Relaxed structures: NaSr2O6Cl

One point defect at a time was put into NaSr2O6Cl: O vacancy; Na vacancy. The perfect cell has 40 atoms. Its lattice was held, and the atoms relaxed.

A neutral O vacancy in NaSr2O6Cl (Fm-3m), 40-atom cell, relaxed in PBEsol (VASP):
{"group": "P4mm", "cell": {"a": 7.728, "c": 7.728}, "sites": [["Cl", "1a", 0, 0, 0.9947], ["Cl", "1b", 0.5, 0.5, 0.0123], ["Cl", "2c", 0, 0.5, 0.4957], ["Na", "1a", 0, 0, 0.5016], ["Na", "1b", 0.5, 0.5, 0.5081], ["Na", "2c", 0, 0.5, 0.997], ["O", "1a", 0, 0, 0.2165], ["O", "1a", 0, 0, 0.7804], ["O", "1b", 0.5, 0.5, 0.7958], ["O", "2c", 0, 0.5, 0.2817], ["O", "2c", 0, 0.5, 0.712], ["O", "4e", 0, 0.2158, 0.9971], ["O", "4e", 0, 0.2831, 0.4972], ["O", "4f", 0.2203, 0.5, 0.4952], ["O", "4f", 0.2711, 0.5, 0.0123], ["Sr", "4d", 0.2426, 0.2426, 0.2445], ["Sr", "4d", 0.2516, 0.2516, 0.7539]]}

A neutral Na vacancy in NaSr2O6Cl (Fm-3m), 40-atom cell, relaxed in PBEsol (VASP):
{"group": "Pm-3m", "cell": {"a": 7.728}, "sites": [["Cl", "1a", 0, 0, 0], ["Cl", "3c", 0, 0.5, 0.5], ["Na", "3d", 0, 0, 0.5], ["O", "6e", 0, 0, 0.2162], ["O", "6f", 0.2156, 0.5, 0.5], ["O", "12h", 0, 0.2826, 0.5], ["Sr", "8g", 0.2556, 0.2556, 0.2556]]}
